Relaxed structures: Nb2Se3

Superlattices of Nb2Se3 and Nb2S3 were built with (010) interfaces. Each has n planes of Se and then n of S, and n was varied. Each stands free: its atoms and lattice relaxed, so the two kinds of layer share one in-plane lattice. The two pure crystals are given unstrained, in the same structure.

Nb4Se3S3 (Pm), 1 + 1 superlattice, relaxed in PBEsol (doubtful: the cell's symmetry or starting geometry may have kept it from a lower structure):
{"group": "Pm", "cell": {"a": 6.352, "b": 3.32, "c": 9.015, "beta": 103.81}, "sites": [["Nb", "1a", 0.1057, 0, 0.1401], ["Nb", "1a", 0.3169, 0, 0.5028], ["Nb", "1b", 0.697, 0.5, 0.4956], ["Nb", "1b", 0.8788, 0.5, 0.8648], ["S", "1b", 0.0344, 0.5, 0.3456], ["S", "1b", 0.2541, 0.5, 0.993], ["S", "1b", 0.491, 0.5, 0.6913], ["Se", "1a", 0.5245, 0, 0.2902], ["Se", "1a", 0.7069, 0, 0.0143], ["Se", "1a", 0.9909, 0, 0.6623]]}

Nb4Se3S3 (Pm), 1 + 1 superlattice, relaxed in HSE06 (doubtful: the cell's symmetry or starting geometry may have kept it from a lower structure):
{"group": "Pm", "cell": {"a": 6.396, "b": 3.384, "c": 9.074, "beta": 104.3}, "sites": [["Nb", "1a", 0.1074, 0, 0.138], ["Nb", "1a", 0.3247, 0, 0.5036], ["Nb", "1b", 0.6874, 0.5, 0.4958], ["Nb", "1b", 0.8788, 0.5, 0.8662], ["S", "1b", 0.0433, 0.5, 0.3448], ["S", "1b", 0.2509, 0.5, 0.9954], ["S", "1b", 0.486, 0.5, 0.6907], ["Se", "1a", 0.5286, 0, 0.2922], ["Se", "1a", 0.712, 0, 0.0122], ["Se", "1a", 0.981, 0, 0.6611]]}

Nb4Se3S3 (P-1), 2 + 2 superlattice, relaxed in PBEsol:
{"group": "P-1", "cell": {"a": 6.33, "b": 6.724, "c": 8.94, "alpha": 89.62, "beta": 76.95, "gamma": 89.82}, "sites": [["Nb", "2i", 0.1156, 0.3988, 0.8634], ["Nb", "2i", 0.1165, 0.8438, 0.859], ["Nb", "2i", 0.3096, 0.3862, 0.4955], ["Nb", "2i", 0.3119, 0.863, 0.494], ["S", "2i", 0.0284, 0.6239, 0.6539], ["S", "2i", 0.2644, 0.6233, 0.0233], ["S", "2i", 0.4879, 0.6233, 0.3022], ["Se", "2i", 0.0251, 0.1241, 0.659], ["Se", "2i", 0.2723, 0.1221, 0.0086], ["Se", "2i", 0.4713, 0.1282, 0.2946]]}

Nb4Se3S3 (P-1), 2 + 2 superlattice, relaxed in HSE06:
{"group": "P-1", "cell": {"a": 6.345, "b": 6.858, "c": 9.043, "alpha": 89.46, "beta": 76.55, "gamma": 89.78}, "sites": [["Nb", "2i", 0.1145, 0.4014, 0.8659], ["Nb", "2i", 0.1189, 0.8364, 0.8568], ["Nb", "2i", 0.3184, 0.3856, 0.4949], ["Nb", "2i", 0.3189, 0.8659, 0.4931], ["S", "2i", 0.0375, 0.6228, 0.6539], ["S", "2i", 0.2644, 0.6211, 0.0201], ["S", "2i", 0.484, 0.6248, 0.3046], ["Se", "2i", 0.0316, 0.1239, 0.6588], ["Se", "2i", 0.2628, 0.1204, 0.0051], ["Se", "2i", 0.4681, 0.1298, 0.2968]]}

Nb2S3 (P21/m), relaxed in PBEsol (doubtful: the cell's symmetry or starting geometry may have kept it from a lower structure):
{"group": "P2_1/m", "cell": {"a": 6.191, "b": 3.264, "c": 8.752, "beta": 102.46}, "sites": [["Nb", "2e", 0.1184, 0.75, 0.1376], ["Nb", "2e", 0.3078, 0.75, 0.5074], ["S", "2e", 0.0285, 0.25, 0.3434], ["S", "2e", 0.2675, 0.25, 0.9815], ["S", "2e", 0.4831, 0.25, 0.7004]]}

Nb2S3 (P21/m), relaxed in HSE06 (doubtful: the cell's symmetry or starting geometry may have kept it from a lower structure):
{"group": "P2_1/m", "cell": {"a": 6.211, "b": 3.334, "c": 8.821, "beta": 102.97}, "sites": [["Nb", "2e", 0.1186, 0.75, 0.1364], ["Nb", "2e", 0.3157, 0.75, 0.5075], ["S", "2e", 0.0358, 0.25, 0.3436], ["S", "2e", 0.2638, 0.25, 0.9859], ["S", "2e", 0.4791, 0.25, 0.6984]]}
